Sn3Si11C2 (P3m1)

The starting structure is that of Si (P6_3/mmc), with 1/8 of the Si replaced by C and 3/16 of the Si replaced by Sn in one ordered arrangement.

Our DFT code relaxed the cell in r2SCAN, with our DFT code's soft PAW datasets, plane waves to 500 eV, Gaussian smearing of 0.1 eV. A copy was also relaxed with PBEsol (our DFT code).

Computing times, on virtual CPUs of a shared AMD EPYC server
Method | k-points | One run
r2SCAN (our DFT code) | 10×10×2 | 76 s on 1 CPU
r2SCAN (VASP) | 10×10×2 | not given
PBEsol (our DFT code) | 10×10×2 | 44 s on 1 CPU
revTPSS (VASP) | 10×10×2 | not given
HSE06 (our DFT code) | 10×10×2 | 65 s on 8 CPUs
HISS (our DFT code) | 10×10×2 | 59 s on 8 CPUs
One run is the wall time to compute the 16-atom cell from scratch, at fixed geometry with those k-points, plus any analysis of its bands, orbitals and charges, which differs between methods.

The formation energy's elemental references include diamond-cubic C. The hardness isn't simulated, but is estimated as 0.151 times the shear modulus, by Teter's empirical rule. In tests on known covalent crystals, that was typically within 20% of the measured hardness, and at times 50% off. It leaves out the hardening of real samples by alloying, dopants and other defects. The density of states is a broadened average over interpolated bands, and can be 20% or more from the value at the Fermi level itself.

data_Sn3Si11C2
_symmetry_space_group_name_H-M 'P3m1'
_symmetry_Int_Tables_number 156
_cell_length_a 3.806
_cell_length_b 3.806
_cell_length_c 25.446
_cell_angle_alpha 90
_cell_angle_beta 90
_cell_angle_gamma 120
loop_
_atom_site_label
_atom_site_fract_x
_atom_site_fract_y
_atom_site_fract_z
C1 0.6667 0.3333 0.6443
C2 0 0 0.7588
Si1 0 0 0.0136
Si2 0.6667 0.3333 0.1369
Si3 0 0 0.1054
Si4 0.6667 0.3333 0.2287
Si5 0.6667 0.3333 0.4067
Si6 0 0 0.3754
Si7 0.6667 0.3333 0.5
Si8 0 0 0.5314
Si9 0 0 0.6246
Si10 0.6667 0.3333 0.8671
Si11 0 0 0.8338
Sn1 0 0 0.2738
Sn2 0.6667 0.3333 0.7311
Sn3 0.6667 0.3333 0.9683

Formation energy (eV/atom): r2SCAN gives 0.359, PBEsol gives 0.351
Bulk modulus (GPa): PBEsol gives 88
Vickers hardness estimate (GPa): PBEsol gives 6.7
Density of states within 0.4 eV of E_F (states/eV per atom): r2SCAN gives 0.10, PBEsol gives 0.15

At 0 K, PBEsol finds no imaginary vibration at the zone centre. In r2SCAN it is unstable against its elements.